Relaxed structures: SrAuCuGe2

In SrAuCuGe2, one Ge atom in 10 was replaced by Al, Si or Sn. All runs used one cell of 25 atoms, in which the atoms and the lattice relaxed.

SrAuCuGe2 (I-4m2), relaxed in HSE06:
{"group": "I-4m2", "cell": {"a": 4.393, "c": 10.447}, "sites": [["Au", "2c", 0, 0.5, 0.25], ["Cu", "2d", 0, 0.5, 0.75], ["Ge", "4e", 0, 0, 0.3795], ["Sr", "2a", 0, 0, 0]]}

Al substituting for Ge in SrAuCuGe2 (I-4m2), 1 in 10, relaxed in r2SCAN:
25
Lattice="-2.1924 6.5612 -5.2087 6.5766 2.1869 -5.2087 -6.5766 -2.1869 -5.2087" pbc="T T T"
Au -2.258 4.371 -13.026
Cu -0.044 6.584 -13.045
Ge -2.179 6.553 -11.665
Sr -0.018 4.35 -10.42
Sr -4.385 4.374 -10.394
Ge 2.192 6.561 -9.24
Ge -6.595 2.197 -9.118
Ge -2.2 2.157 -9.138
Ge 2.2 2.218 -9.138
Ge -2.174 6.551 -9.118
Cu -2.191 -0.053 -7.821
Au -4.387 2.225 -7.79
Au 0 2.187 -7.805
Cu -2.148 4.351 -7.837
Cu 2.191 4.427 -7.821
Au 0.065 6.564 -7.817
Al -4.385 4.374 -6.557
Ge -4.382 0.012 -6.47
Ge -0.014 4.383 -6.456
Ge 4.382 4.362 -6.47
Sr -6.559 -2.163 -5.211
Sr -2.166 2.169 -5.199
Sr 2.166 2.206 -5.199
Au -2.19 -0.038 -2.581
Cu 0 2.187 -2.593

Al substituting for Ge in SrAuCuGe2 (I-4m2), 1 in 10, relaxed in PBEsol:
25
Lattice="-2.175 6.5068 -5.1778 6.5213 2.1677 -5.1778 -6.5213 -2.1677 -5.1778" pbc="T T T"
Cu -0.051 6.531 -12.971
Au -2.239 4.338 -12.947
Ge -2.167 6.5 -11.596
Sr -0.016 4.316 -10.36
Sr -4.348 4.338 -10.327
Ge 2.173 6.506 -9.185
Ge -2.181 2.136 -9.079
Ge -6.543 2.18 -9.06
Ge 2.181 2.201 -9.079
Ge -2.154 6.496 -9.06
Cu -2.173 -0.053 -7.771
Au 0 2.169 -7.759
Cu -2.125 4.314 -7.793
Cu 2.172 4.391 -7.771
Au 0.063 6.507 -7.769
Au -4.352 2.19 -7.75
Al -4.348 4.338 -6.524
Ge -4.346 0.007 -6.431
Ge -0.009 4.345 -6.419
Ge 4.345 4.331 -6.431
Sr -6.506 -2.146 -5.182
Sr -2.15 2.154 -5.17
Sr 2.149 2.183 -5.17
Au -2.17 -0.02 -2.572
Cu 0 2.169 -2.577

Al substituting for Ge in SrAuCuGe2 (I-4m2), 1 in 10, relaxed in HSE06:
25
Lattice="-2.2011 6.5874 -5.2125 6.6066 2.1969 -5.2125 -6.6066 -2.1969 -5.2125" pbc="T T T"
Cu -0.056 6.604 -13.063
Au -2.261 4.388 -13.037
Ge -2.19 6.578 -11.661
Sr -4.404 4.391 -10.402
Sr -0.013 4.368 -10.427
Ge 2.203 6.588 -9.25
Ge -2.208 2.172 -9.15
Ge 2.209 2.22 -9.15
Ge -6.62 2.204 -9.133
Ge -2.187 6.578 -9.133
Cu -2.144 4.375 -7.851
Cu -2.199 -0.047 -7.823
Au -4.402 2.22 -7.801
Au 0 2.196 -7.809
Cu 2.2 4.439 -7.823
Au 0.061 6.592 -7.824
Al -4.404 4.391 -6.564
Ge -4.402 0.008 -6.46
Ge 4.403 4.384 -6.46
Ge -0.011 4.401 -6.448
Sr -6.593 -2.173 -5.215
Sr -2.177 2.179 -5.202
Sr 2.177 2.213 -5.202
Au -2.204 -0.025 -2.589
Cu 0 2.196 -2.593

Si substituting for Ge in SrAuCuGe2 (I-4m2), 1 in 10, relaxed in r2SCAN:
25
Lattice="-2.1853 6.5567 -5.1954 6.5528 2.1845 -5.1954 -6.5528 -2.1845 -5.1954" pbc="T T T"
Au -2.222 4.357 -12.999
Cu 0.083 6.575 -12.95
Ge -2.153 6.55 -11.661
Sr -4.369 4.372 -10.405
Sr -0.018 4.358 -10.39
Ge 2.183 6.556 -9.203
Ge -6.562 2.185 -9.119
Ge -2.196 2.155 -9.13
Ge 2.196 2.216 -9.13
Ge -2.177 6.558 -9.119
Cu -2.162 -0.035 -7.813
Au 0 2.185 -7.799
Cu -2.269 4.353 -7.754
Cu 2.161 4.406 -7.813
Au 0.036 6.571 -7.803
Au -4.378 2.299 -7.748
Ge -4.36 0.034 -6.479
Ge 4.359 4.337 -6.479
Ge -0.033 4.378 -6.465
Si -4.369 4.372 -6.443
Sr -6.536 -2.172 -5.194
Sr -2.17 2.173 -5.188
Sr 2.169 2.198 -5.188
Au -2.175 -0.112 -2.552
Cu 0 2.185 -2.602

Si substituting for Ge in SrAuCuGe2 (I-4m2), 1 in 10, relaxed in PBEsol:
25
Lattice="-2.1667 6.5016 -5.1619 6.4987 2.1668 -5.1619 -6.4987 -2.1668 -5.1619" pbc="T T T"
Au -2.206 4.32 -12.913
Cu 0.076 6.522 -12.87
Ge -2.133 6.495 -11.587
Sr -4.333 4.335 -10.334
Sr -0.015 4.323 -10.324
Ge -2.178 2.135 -9.067
Ge -6.51 2.169 -9.055
Ge 2.177 2.199 -9.067
Ge -2.156 6.5 -9.055
Ge 2.166 6.501 -9.143
Cu -2.142 -0.038 -7.76
Cu 2.142 4.372 -7.76
Au 0.039 6.516 -7.751
Au 0 2.167 -7.748
Au -4.342 2.27 -7.702
Cu -2.243 4.314 -7.708
Ge -4.323 0.033 -6.44
Si -4.333 4.335 -6.409
Ge -0.034 4.341 -6.425
Ge 4.323 4.301 -6.44
Sr -6.484 -2.155 -5.162
Sr -2.152 2.156 -5.155
Sr 2.152 2.179 -5.155
Cu 0 2.167 -2.584
Au -2.157 -0.102 -2.54

Si substituting for Ge in SrAuCuGe2 (I-4m2), 1 in 10, relaxed in HSE06:
25
Lattice="-2.194 6.5768 -5.2054 6.5758 2.1902 -5.2054 -6.5758 -2.1902 -5.2054" pbc="T T T"
Au -2.225 4.373 -13.025
Cu 0.07 6.592 -12.979
Ge -2.168 6.571 -11.671
Sr -4.385 4.385 -10.424
Sr -0.014 4.374 -10.411
Ge -2.203 2.167 -9.156
Ge 2.202 2.217 -9.156
Ge 2.19 6.576 -9.226
Ge -6.582 2.192 -9.148
Cu -2.174 -0.032 -7.827
Au -0.001 2.192 -7.813
Au -4.392 2.297 -7.763
Cu -2.265 4.369 -7.774
Cu 2.173 4.416 -7.827
Au 0.029 6.588 -7.819
Ge -4.377 0.03 -6.478
Ge -0.027 4.39 -6.466
Ge 4.376 4.354 -6.478
Si -4.385 4.385 -6.449
Sr -6.563 -2.18 -5.206
Sr -2.18 2.183 -5.199
Sr 2.179 2.202 -5.199
Ge 0.005 0.002 -3.942
Au -2.185 -0.103 -2.558
Cu -0.001 2.192 -2.605

Sn substituting for Ge in SrAuCuGe2 (I-4m2), 1 in 10, relaxed in r2SCAN:
25
Lattice="-2.2052 6.6135 -5.2474 6.6065 2.2015 -5.2474 -6.6065 -2.2015 -5.2474" pbc="T T T"
Cu -0.215 6.599 -13.179
Au -2.182 4.435 -13.104
Sr -0.008 0.003 -10.491
Sr 0.006 4.406 -10.491
Sr -4.407 4.41 -10.441
Ge -6.615 2.218 -9.226
Ge -2.206 2.232 -9.187
Ge 2.205 2.177 -9.187
Ge -2.199 6.603 -9.226
Ge 2.2 6.612 -9.158
Au -4.426 1.976 -7.934
Au -0.001 2.204 -7.861
Cu -1.992 4.423 -7.931
Au -0.025 6.586 -7.856
Cu -2.263 0.006 -7.841
Cu 2.261 4.402 -7.841
Sn -4.407 4.41 -6.667
Ge -4.421 -0.074 -6.463
Ge -0.082 0.007 -6.507
Ge 0.081 4.401 -6.507
Ge 4.42 4.482 -6.463
Sr -2.203 2.214 -5.272
Sr 2.201 2.194 -5.272
Au -2.182 0.231 -2.687
Cu -0.001 2.204 -2.611

Sn substituting for Ge in SrAuCuGe2 (I-4m2), 1 in 10, relaxed in PBEsol:
25
Lattice="-2.1887 6.56 -5.2104 6.5546 2.1828 -5.2104 -6.5546 -2.1828 -5.2104" pbc="T T T"
Cu -0.218 6.543 -13.084
Au -2.168 4.398 -13.012
Sr -4.373 4.375 -10.364
Sr 0.006 4.372 -10.416
Ge -6.566 2.2 -9.158
Ge -2.18 6.549 -9.158
Ge -2.191 2.214 -9.112
Ge 2.189 2.158 -9.112
Ge 2.182 6.558 -9.096
Au -4.396 1.956 -7.879
Cu -1.973 4.39 -7.874
Cu -2.254 0.003 -7.791
Au -0.001 2.186 -7.805
Cu 2.252 4.369 -7.791
Au -0.023 6.535 -7.801
Sn -4.373 4.375 -6.63
Ge -0.094 0.007 -6.466
Ge 0.092 4.366 -6.466
Ge -4.391 -0.077 -6.413
Ge 4.389 4.45 -6.413
Sr -2.188 2.199 -5.24
Sr 2.186 2.174 -5.24
Sr 6.546 2.183 -5.206
Au -2.161 0.233 -2.668
Cu -0.001 2.186 -2.594

Sn substituting for Ge in SrAuCuGe2 (I-4m2), 1 in 10, relaxed in HSE06:
25
Lattice="-2.2121 6.6378 -5.2558 6.6293 2.2103 -5.2558 -6.6293 -2.2103 -5.2558" pbc="T T T"
Cu -0.195 6.624 -13.197
Au -2.19 4.446 -13.124
Sr -0.003 0.004 -10.505
Sr -4.421 4.426 -10.465
Sr 0.001 4.421 -10.505
Ge -6.635 2.225 -9.249
Ge -2.213 2.238 -9.217
Ge 2.212 2.187 -9.217
Ge -2.207 6.627 -9.249
Ge 2.208 6.636 -9.177
Cu -2.257 0.012 -7.86
Au -4.437 2.005 -7.944
Au -0.001 2.212 -7.873
Cu -2.019 4.439 -7.941
Cu 2.256 4.413 -7.86
Au -0.024 6.616 -7.868
Sn -4.421 4.426 -6.65
Ge -4.432 -0.064 -6.472
Ge -0.068 0.005 -6.508
Ge 0.067 4.42 -6.508
Ge 4.431 4.489 -6.472
Sr -2.209 2.218 -5.276
Sr 2.208 2.207 -5.276
Au -2.193 0.209 -2.688
Cu -0.001 2.212 -2.618
